Relaxed structures: Ba4PdCuZn2

Films of Ba4PdCuZn2 with (11-20) faces were cut to different thicknesses. Each has the bulk's composition, and bare surfaces. The in-plane lattice was held at the bulk's, and all atoms relaxed.

Ba4PdCuZn2 (P-6m2), relaxed in r2SCAN:
{"group": "P-6m2", "cell": {"a": 4.544, "c": 17.021}, "sites": [["Ba", "2g", 0, 0, 0.3754], ["Ba", "2h", "1/3", "2/3", 0.1252], ["Cu", "1f", "2/3", "1/3", 0.5], ["Pd", "1e", "2/3", "1/3", 0], ["Zn", "1a", 0, 0, 0], ["Zn", "1d", "1/3", "2/3", 0.5]]}

Ba4PdCuZn2 (P-6m2), relaxed in PBEsol:
{"group": "P-6m2", "cell": {"a": 4.475, "c": 16.392}, "sites": [["Ba", "2g", 0, 0, 0.374], ["Ba", "2h", "1/3", "2/3", 0.1274], ["Cu", "1f", "2/3", "1/3", 0.5], ["Pd", "1e", "2/3", "1/3", 0], ["Zn", "1a", 0, 0, 0], ["Zn", "1d", "1/3", "2/3", 0.5]]}

Ba4PdCuZn2 (P-6m2), relaxed in r2SCAN+rVV10:
{"group": "P-6m2", "cell": {"a": 4.508, "c": 16.835}, "sites": [["Ba", "2g", 0, 0, 0.3743], ["Ba", "2h", "1/3", "2/3", 0.1265], ["Cu", "1f", "2/3", "1/3", 0.5], ["Pd", "1e", "2/3", "1/3", 0], ["Zn", "1a", 0, 0, 0], ["Zn", "1d", "1/3", "2/3", 0.5]]}

The (11-20) surface of Ba4PdCuZn2 (P-6m2), 4.5 Å film, relaxed in r2SCAN:
16
Lattice="17.1028 0 0 0 7.8668 0 0 0 15.2341" pbc="T T F"
Zn 0 4.376 6.124
Zn 8.551 1.426 6.426
Ba 6.411 4.287 6.426
Ba 10.692 4.287 6.426
Ba 2.123 0.599 6.471
Ba 14.979 0.599 6.471
Cu 8.551 6.848 6.893
Pd 0 6.422 7.517
Pd 0 2.489 7.717
Cu 8.551 2.915 8.341
Ba 6.411 0.354 8.808
Ba 10.692 0.354 8.808
Ba 2.123 4.532 8.763
Ba 14.979 4.532 8.763
Zn 8.551 5.36 8.808
Zn 0 0.443 9.11

The (11-20) surface of Ba4PdCuZn2 (P-6m2), 4.5 Å film, relaxed in PBEsol:
16
Lattice="16.3625 0 0 0 7.7532 0 0 0 15.2341" pbc="T T F"
Zn 0 4.279 6.107
Zn 8.181 1.4 6.402
Ba 6.112 4.219 6.448
Ba 10.25 4.219 6.448
Ba 2.075 0.626 6.484
Ba 14.288 0.626 6.484
Cu 8.181 6.722 6.877
Pd 0 6.337 7.468
Pd 0 2.46 7.766
Cu 8.181 2.846 8.357
Ba 2.075 4.503 8.75
Ba 14.288 4.503 8.75
Ba 6.112 0.342 8.786
Ba 10.25 0.342 8.786
Zn 8.181 5.276 8.832
Zn 0 0.402 9.127

The (11-20) surface of Ba4PdCuZn2 (P-6m2), 6.7 Å film, relaxed in r2SCAN:
24
Lattice="17.1028 0 0 0 7.8668 0 0 0 17.4682" pbc="T T F"
Ba 2.069 0.608 6.411
Ba 15.034 0.608 6.411
Ba 6.433 4.579 6.441
Ba 10.67 4.579 6.441
Zn 0 3.424 6.538
Zn 8.551 1.841 6.692
Pd 0 5.948 6.688
Cu 8.551 7.241 6.818
Ba 6.259 0.568 8.734
Ba 10.843 0.568 8.734
Pd 0 2.024 8.734
Cu 8.551 3.3 8.734
Ba 2.177 4.676 8.734
Ba 14.925 4.676 8.734
Zn 8.551 5.739 8.734
Zn 0 7.33 8.734
Cu 8.551 7.241 10.65
Zn 8.551 1.841 10.776
Pd 0 5.948 10.78
Zn 0 3.424 10.93
Ba 6.433 4.579 11.027
Ba 10.67 4.579 11.027
Ba 2.069 0.608 11.057
Ba 15.034 0.608 11.057

The (11-20) surface of Ba4PdCuZn2 (P-6m2), 6.7 Å film, relaxed in PBEsol:
24
Lattice="16.3625 0 0 0 7.7532 0 0 0 17.4682" pbc="T T F"
Ba 2.019 0.628 6.445
Ba 14.344 0.628 6.445
Zn 0 3.403 6.511
Ba 6.116 4.484 6.475
Ba 10.246 4.484 6.475
Zn 8.181 1.782 6.642
Pd 0 5.911 6.683
Cu 8.181 7.078 6.783
Ba 5.999 0.532 8.734
Ba 10.364 0.532 8.734
Pd 0 2.048 8.734
Cu 8.181 3.199 8.734
Ba 2.093 4.642 8.734
Ba 14.269 4.642 8.734
Zn 8.181 5.629 8.734
Zn 0 7.268 8.734
Cu 8.181 7.078 10.686
Zn 8.181 1.782 10.826
Pd 0 5.911 10.785
Ba 2.019 0.628 11.023
Ba 14.344 0.628 11.023
Zn 0 3.403 10.957
Ba 6.116 4.484 10.993
Ba 10.246 4.484 10.993

The (11-20) surface of Ba4PdCuZn2 (P-6m2), 8.9 Å film, relaxed in r2SCAN:
32
Lattice="17.1028 0 0 0 7.8668 0 0 0 19.7024" pbc="T T F"
Ba 2.044 1.032 6.405
Ba 15.059 1.032 6.405
Zn 0 3.912 6.43
Ba 6.472 4.152 6.436
Ba 10.631 4.152 6.436
Zn 8.551 1.383 6.603
Pd 0 6.427 6.758
Cu 8.551 6.774 6.799
Pd 0 2.461 8.559
Ba 6.323 0.144 8.732
Ba 10.78 0.144 8.732
Cu 8.551 2.812 8.656
Ba 2.164 5.095 8.669
Ba 14.938 5.095 8.669
Zn 8.551 5.338 8.779
Zn 0 7.737 8.868
Zn 0 3.803 10.835
Zn 8.551 1.405 10.924
Ba 2.164 1.162 11.033
Ba 14.938 1.162 11.033
Ba 6.323 4.078 10.971
Ba 10.78 4.078 10.971
Cu 8.551 6.745 11.046
Pd 0 6.394 11.143
Pd 0 2.494 12.945
Cu 8.551 2.841 12.903
Zn 8.551 5.316 13.099
Ba 6.472 0.218 13.266
Ba 10.631 0.218 13.266
Ba 2.044 4.966 13.297
Ba 15.059 4.966 13.297
Zn 0 7.845 13.272

The (11-20) surface of Ba4PdCuZn2 (P-6m2), 8.9 Å film, relaxed in PBEsol:
32
Lattice="16.3625 0 0 0 7.7532 0 0 0 19.7024" pbc="T T F"
Zn 0 3.866 6.413
Ba 2.004 1.023 6.463
Ba 14.358 1.023 6.463
Ba 6.15 4.084 6.5
Ba 10.213 4.084 6.5
Zn 8.181 1.355 6.601
Pd 0 6.362 6.763
Cu 8.181 6.651 6.803
Pd 0 2.439 8.549
Ba 6.029 0.131 8.744
Ba 10.334 0.131 8.744
Cu 8.181 2.754 8.67
Ba 2.096 5.03 8.676
Ba 14.266 5.03 8.676
Zn 8.181 5.262 8.8
Zn 0 7.63 8.888
Zn 0 3.754 10.815
Zn 8.181 1.386 10.903
Ba 2.096 1.153 11.026
Ba 14.266 1.153 11.026
Ba 6.029 4.008 10.958
Ba 10.334 4.008 10.958
Cu 8.181 6.631 11.033
Pd 0 6.316 11.153
Pd 0 2.486 12.939
Cu 8.181 2.775 12.9
Zn 8.181 5.232 13.101
Ba 6.15 0.208 13.203
Ba 10.213 0.208 13.203
Ba 2.004 4.9 13.24
Ba 14.358 4.9 13.24
Zn 0 7.742 13.289

The (11-20) surface of Ba4PdCuZn2 (P-6m2), 11.2 Å film, relaxed in r2SCAN:
40
Lattice="17.1028 0 0 0 7.8668 0 0 0 21.9365" pbc="T T F"
Ba 2.05 1.118 6.372
Ba 15.053 1.118 6.372
Zn 0 3.954 6.381
Ba 6.462 4.079 6.426
Ba 10.641 4.079 6.426
Zn 8.551 1.317 6.563
Pd 0 6.484 6.672
Cu 8.551 6.698 6.77
Pd 0 2.567 8.611
Ba 6.372 0.079 8.737
Ba 10.731 0.079 8.737
Cu 8.551 2.745 8.668
Ba 2.125 5.16 8.656
Ba 14.978 5.16 8.656
Zn 8.551 5.265 8.76
Zn 0 7.825 8.765
Ba 2.141 1.252 10.968
Ba 14.962 1.252 10.968
Zn 8.551 1.38 10.968
Zn 0 3.85 10.968
Ba 6.359 3.987 10.968
Ba 10.744 3.987 10.968
Pd 0 6.464 10.968
Cu 8.551 6.605 10.968
Ba 6.372 0.079 13.2
Ba 10.731 0.079 13.2
Zn 8.551 5.265 13.176
Zn 0 7.825 13.171
Pd 0 2.567 13.325
Cu 8.551 2.745 13.269
Ba 2.125 5.16 13.28
Ba 14.978 5.16 13.28
Cu 8.551 6.698 15.167
Pd 0 6.484 15.265
Zn 8.551 1.317 15.374
Ba 6.462 4.079 15.51
Ba 10.641 4.079 15.51
Ba 2.05 1.118 15.565
Ba 15.053 1.118 15.565
Zn 0 3.954 15.556

The (11-20) surface of Ba4PdCuZn2 (P-6m2), 11.2 Å film, relaxed in PBEsol:
40
Lattice="16.3625 0 0 0 7.7532 0 0 0 21.9365" pbc="T T F"
Ba 2.008 1.095 6.446
Ba 14.354 1.095 6.446
Zn 0 3.896 6.399
Ba 6.142 4.021 6.515
Ba 10.22 4.021 6.515
Zn 8.181 1.299 6.589
Pd 0 6.405 6.705
Cu 8.181 6.588 6.797
Pd 0 2.538 8.624
Cu 8.181 2.698 8.707
Ba 2.065 5.083 8.691
Ba 14.298 5.083 8.691
Ba 6.072 0.078 8.775
Ba 10.29 0.078 8.775
Zn 8.181 5.194 8.802
Zn 0 7.718 8.802
Ba 2.094 1.231 10.968
Ba 14.269 1.231 10.968
Zn 8.181 1.37 10.968
Zn 0 3.774 10.968
Ba 6.045 3.933 10.968
Ba 10.318 3.933 10.968
Pd 0 6.357 10.968
Cu 8.181 6.528 10.968
Zn 8.181 5.194 13.134
Zn 0 7.718 13.135
Ba 6.072 0.078 13.162
Ba 10.29 0.078 13.162
Cu 8.181 2.698 13.229
Ba 2.065 5.083 13.245
Ba 14.298 5.083 13.245
Pd 0 2.538 13.313
Cu 8.181 6.588 15.14
Pd 0 6.405 15.231
Zn 8.181 1.299 15.348
Ba 6.142 4.021 15.421
Ba 10.22 4.021 15.421
Ba 2.008 1.095 15.49
Ba 14.354 1.095 15.49
Zn 0 3.896 15.537

The (11-20) surface of Ba4PdCuZn2 (P-6m2), 11.2 Å film, relaxed in r2SCAN+rVV10:
40
Lattice="16.8337 0 0 0 7.8089 0 0 0 21.9365" pbc="T T F"
Ba 2.046 1.094 6.38
Ba 14.788 1.094 6.38
Zn 0 3.915 6.389
Ba 6.335 4.062 6.432
Ba 10.498 4.062 6.432
Zn 8.417 1.314 6.57
Pd 0 6.432 6.688
Cu 8.417 6.655 6.78
Pd 0 2.547 8.62
Ba 6.25 0.088 8.75
Ba 10.583 0.088 8.75
Cu 8.417 2.729 8.676
Ba 2.116 5.111 8.672
Ba 14.718 5.111 8.672
Zn 8.417 5.234 8.769
Zn 0 7.764 8.776
Ba 2.132 1.232 10.968
Ba 14.702 1.232 10.968
Zn 8.417 1.38 10.968
Zn 0 3.807 10.968
Ba 6.238 3.969 10.968
Ba 10.596 3.969 10.968
Pd 0 6.411 10.968
Cu 8.417 6.564 10.968
Ba 6.25 0.088 13.187
Ba 10.583 0.088 13.187
Zn 8.417 5.234 13.167
Zn 0 7.764 13.161
Pd 0 2.547 13.316
Cu 8.417 2.729 13.26
Ba 2.116 5.111 13.264
Ba 14.718 5.111 13.264
Pd 0 6.432 15.249
Cu 8.417 6.655 15.157
Zn 8.417 1.314 15.366
Zn 0 3.915 15.548
Ba 6.335 4.062 15.505
Ba 10.498 4.062 15.505
Ba 2.046 1.094 15.557
Ba 14.788 1.094 15.557
